Computed properties of PbSnHfZrO6 (F-43m)

PbSnHfZrO6 was modelled from SrSnHfTiO6 (F-43m) by replacing Sr by Pb, then replacing Ti by Zr.

Method
VASP relaxed the cell in PBEsol, with PBE PAW potentials (O, Zr_sv, Sn_d, Hf_pv, Pb_d), a 520 eV cutoff, Gaussian smearing of 0.1 eV. A copy was also relaxed with the machine-learned potential MACE-MPA-0.

Computing times, on virtual CPUs of a shared server
Method | k-points | One run
PBEsol (VASP) | 7×7×7 | 2.2 min on 1 CPU
MACE-MPA-0 | n/a | under 1 s on 1 CPU
One run is the wall time to compute the 10-atom cell from scratch, at fixed geometry with those k-points, plus any analysis of its bands, orbitals and charges, which differs between methods.

A machine-learned potential finds that this structure, once disturbed, distorts and gains at least 79 meV per atom. Spin-orbit coupling is left out of the properties listed below, though the crystal holds Pb.

Properties
Band gap (eV): PBEsol gives 1.97
Formation energy (eV/atom): PBEsol gives −2.524, MACE-MPA-0 gives −2.565
Volume per atom (Å³): PBEsol gives 13.98, MACE-MPA-0 gives 14.53
Harmonic-mean electron mass (m_e): PBEsol gives 0.252
Harmonic-mean hole mass (m_e): PBEsol gives 0.42

In PBEsol the gap is direct; the valence edge is mainly O p; the conduction edge is mainly Sn p and Pb p.

Stability
At 0 K, MACE-MPA-0 finds it unstable, with imaginary vibration at the zone centre (down to 193i cm⁻¹).

Structure
The crystal is cubic (F-43m). Its primitive cell in fractional coordinates:
a, b, c = 5.825, 5.825, 5.825 Å; α, β, γ = 60°, 60°, 60°
O 0.7512 0.2488 0.2488
O 0.2488 0.7512 0.7512
O 0.2488 0.7512 0.2488
O 0.7512 0.2488 0.7512
O 0.2488 0.2488 0.7512
O 0.7512 0.7512 0.2488
Zr 0.5 0.5 0.5
Pb 0.75 0.75 0.75
Sn 0.25 0.25 0.25
Hf 0 0 0

Hf has 6 O at 2.05 Å; Zr has 6 O at 2.07 Å.